Relaxed structures: ScInN2

In ScInN2, every In atom was replaced by Al, Ga or Y. Each began in the structure of ScInN2, and the atoms and the lattice relaxed within its symmetry.

ScAlN2 (C2/m), relaxed in PBEsol (Quantum ESPRESSO):
{"group": "C2/m", "cell": {"a": 10.049, "b": 3.048, "c": 8.467, "beta": 114.84}, "sites": [["Al", "2a", 0, 0, 0], ["Al", "4i", 0.1676, 0.5, 0.8403], ["N", "4i", 0.0106, 0, 0.7669], ["N", "4i", 0.166, 0.5, 0.0725], ["N", "4i", 0.1683, 0.5, 0.5926], ["Sc", "2c", 0, 0, 0.5], ["Sc", "4i", 0.1631, 0.5, 0.322]]}

ScGaN2 (C2/m), unstable to distortion according to a learned potential, relaxed in PBEsol (Quantum ESPRESSO):
{"group": "C2/m", "cell": {"a": 10.267, "b": 3.119, "c": 8.549, "beta": 115.04}, "sites": [["Ga", "2a", 0, 0, 0], ["Ga", "4i", 0.1645, 0.5, 0.8359], ["N", "4i", 0.0028, 0, 0.7584], ["N", "4i", 0.1659, 0.5, 0.0722], ["N", "4i", 0.1672, 0.5, 0.5866], ["Sc", "2c", 0, 0, 0.5], ["Sc", "4i", 0.1654, 0.5, 0.3228]]}

ScYN2 (C2/m), relaxed in PBEsol (Quantum ESPRESSO):
{"group": "C2/m", "cell": {"a": 10.946, "b": 3.311, "c": 9.322, "beta": 114.96}, "sites": [["N", "4i", 0.0101, 0, 0.2647], ["N", "4i", 0.1649, 0.5, 0.575], ["N", "4i", 0.1685, 0.5, 0.0913], ["Sc", "2c", 0, 0, 0.5], ["Sc", "4i", 0.1682, 0.5, 0.3425], ["Y", "2a", 0, 0, 0], ["Y", "4i", 0.1641, 0.5, 0.8243]]}

ScYN2 (C2/m), held on the lattice of ScInN2, relaxed in PBEsol (Quantum ESPRESSO):
{"group": "C2/m", "cell": {"a": 10.685, "b": 3.231, "c": 9.113, "beta": 115.53}, "sites": [["N", "4i", 0.0121, 0, 0.2646], ["N", "4i", 0.1644, 0.5, 0.5753], ["N", "4i", 0.1694, 0.5, 0.0919], ["Sc", "2c", 0, 0, 0.5], ["Sc", "4i", 0.1707, 0.5, 0.3417], ["Y", "2a", 0, 0, 0], ["Y", "4i", 0.1619, 0.5, 0.8249]]}
